Relaxed structures: SnS2

In SnS2, one S atom in 16 was replaced by Cl or As. All runs used one cell of 24 atoms, in which the atoms and the lattice relaxed.

Cl substituting for S in SnS2 (I41/amd), 1 in 16, relaxed in PBEsol (VASP):
24
Lattice="5.1704 -5.1704 0.035 5.218 5.218 0 0.0352 -0.0352 10.3252" pbc="T T T"
S 3.864 -3.864 1.231
S 1.298 -1.298 1.319
Sn 3.881 -1.261 1.298
S 6.462 -1.244 1.316
S 3.894 1.324 1.327
Sn 6.479 1.337 1.298
Sn 3.89 -3.89 3.744
Sn 1.317 -1.317 3.886
S 3.892 -1.325 3.894
S 6.543 1.326 3.894
S 6.451 -3.892 3.953
S 9.11 -1.233 3.953
Cl 3.87 -3.87 6.533
S 1.27 -1.27 6.484
S 6.54 -1.322 6.474
S 3.979 1.239 6.457
Sn 1.448 1.278 6.468
Sn 3.94 3.77 6.468
S 6.511 -3.877 9.052
S 3.926 -1.285 9.053
Sn 6.506 -1.288 9.07
S 9.095 -1.293 9.052
Sn 3.932 1.286 9.082
S 6.503 1.292 9.053

As substituting for S in SnS2 (I41/amd), 1 in 16, spin-polarized, relaxed in PBEsol (VASP):
24
Lattice="5.1143 -5.1143 0.039 5.2024 5.2024 0 0.0386 -0.0386 10.4748" pbc="T T T"
S 1.292 -1.292 1.315
Sn 3.864 -1.264 1.33
S 6.439 -1.237 1.299
S 3.893 1.309 1.267
Sn 6.466 1.338 1.33
S 3.839 -3.839 1.411
Sn 1.279 -1.279 3.891
S 3.839 -1.227 3.875
S 6.429 1.363 3.875
Sn 3.822 -3.822 3.998
S 1.317 1.269 3.952
S 3.934 3.885 3.952
S 1.345 -1.345 6.507
Sn 1.348 1.282 6.541
Sn 3.92 3.854 6.541
S 6.457 -1.255 6.617
S 3.9 1.302 6.582
As 3.727 -3.727 6.666
S 1.385 1.258 9.142
S 3.944 3.817 9.142
S 3.935 -1.303 9.209
Sn 6.5 -1.298 9.209
Sn 3.933 1.269 9.19
S 6.505 1.267 9.209
